Computed properties of CaCdAl8O14 (C2)

This crystal was built from CaAl4O7 (C2/c) by replacing 50% of the Ca by Cd in an ordered pattern.

How was it computed?
The geometry is from r2SCAN (our DFT code, 500 eV cutoff) under symmetry constraints. Values from the hybrid HSE06 (our DFT code) and PBEsol (our DFT code) follow a separate relaxation.

Computing times, on virtual CPUs of a shared AMD EPYC server
Method | k-points | One run
r2SCAN (our DFT code) | 3×3×4 | 92 s on 1 CPU
PBEsol (our DFT code) | 3×3×4 | 54 s on 1 CPU
r2SCAN+D4 (our DFT code) | 3×3×4 | 37 s on 1 CPU
mBEEF (VASP) | 3×3×4 | not given
HSE06 (our DFT code) | 2×2×3 | 1.7 min on 1 CPU
PBE0 (our DFT code) | 2×2×3 | 1.7 min on 1 CPU
One run is the wall time to compute the 24-atom cell from scratch, at fixed geometry with those k-points, plus any analysis of its bands, orbitals and charges, which differs between methods. Semilocal runs correct the energies, forces and stresses of HSE06 (our DFT code) and PBE0 (our DFT code) for a coarse k-mesh, and a single run's time leaves them out.

The HSE06 k-mesh is coarse, which can put its gap about 0.05 eV off.

What does the calculation predict?
Property | r2SCAN | HSE06 | PBEsol
Band gap (eV) | 4.08 | 5.17 | 3.48
Formation energy (eV/atom) | −3.131 | −2.986 | −2.891
Volume per atom (Å³) | 12.28 | 12.30 | 12.31
Mean static permittivity | 8.9 | n/a | 18.1
Bulk modulus (GPa) | n/a | 131 | 127
Harmonic-mean electron mass (m_e) | 0.455 | 0.449 | 0.426

In r2SCAN the gap is direct; the valence edge is mainly O p.

What is known of its stability?
At 0 K, r2SCAN finds no imaginary vibration at the zone centre.

Where are the atoms?
data_CaCdAl8O14
_symmetry_space_group_name_H-M 'C2'
_symmetry_Int_Tables_number 5
_cell_length_a 12.723
_cell_length_b 8.871
_cell_length_c 5.428
_cell_angle_alpha 90
_cell_angle_beta 105.76
_cell_angle_gamma 90
loop_
_atom_site_label
_atom_site_fract_x
_atom_site_fract_y
_atom_site_fract_z
O1 0 0.4701 0
O2 0 0.5296 0.5
O3 0.1135 0.0601 0.8341
O4 0.1167 0.9388 0.3383
O5 0.1165 0.252 0.3953
O6 0.3821 0.2477 0.0982
O7 0.3055 0.9449 0.1746
O8 0.3053 0.0551 0.6737
Al1 0.1214 0.4387 0.4912
Al2 0.378 0.0608 0.0079
Al3 0.1602 0.085 0.5602
Al4 0.1603 0.916 0.0622
Cd1 0 0.2052 0
Ca1 0 0.7969 0.5